Crystal record: SiGeCO6 (P2)

SiGeCO6 was modelled from SiO2 (P6222) by replacing 33.3% of the Si by Ge in an ordered pattern, then replacing 50% of the Si by C in an ordered pattern.

How was it computed?
The geometry is from PBEsol (VASP, 520 eV cutoff) under symmetry constraints. Single-point runs followed with the hybrid HSE06@PBE (GPAW). Values from the machine-learned potential MACE-MPA-0 follow a separate relaxation.

Computing times, on virtual CPUs of a shared server
Method | k-points | One run
PBEsol (VASP) | 5×5×4 | not given
r2SCAN (VASP) | 5×5×4 | not given
HSE06@PBE (GPAW) | 3×3×3 | 2 min on 2 CPUs
MACE-MPA-0 | n/a | under 1 s on 1 CPU
One run is the wall time to compute the 9-atom cell from scratch, at fixed geometry with those k-points, plus any analysis of its bands, orbitals and charges, which differs between methods.

A machine-learned potential finds that this structure, once disturbed, distorts and gains at least 74 meV per atom. The formation energy's elemental references include diamond-cubic C.

Where are the atoms?
data_SiGeCO6
_symmetry_space_group_name_H-M 'P2'
_symmetry_Int_Tables_number 3
_cell_length_a 4.827
_cell_length_b 5.35
_cell_length_c 4.83
_cell_angle_alpha 90
_cell_angle_beta 117.98
_cell_angle_gamma 90
loop_
_atom_site_label
_atom_site_fract_x
_atom_site_fract_y
_atom_site_fract_z
O1 0.3751 0.479 0.2305
O2 0.1697 0.8371 0.8082
O3 0.2545 0.1868 0.47
Ge1 0.5 0.6509 0
C1 0.5 0.3317 0.5
Si1 0 0.0116 0.5

Si has 4 O at 1.61 to 1.62 Å; Ge has 4 O at 1.73 to 1.75 Å; C has 4 O at 1.37 to 1.39 Å.

What does the calculation predict?
Method | Band gap (eV) | Formation energy (eV/atom) | Volume per atom (Å³)
PBEsol | 4.37 | −1.766 | 12.24
HSE06@PBE | 6.40 | n/a | n/a
MACE-MPA-0 | n/a | −1.815 | 12.51

In PBEsol the gap is direct; the valence edge is mainly O p; the conduction edge is mainly O s, Ge s and O p.

What is known of its stability?
At 0 K, PBEsol finds it unstable, with imaginary vibration at the zone centre (down to 164i cm⁻¹).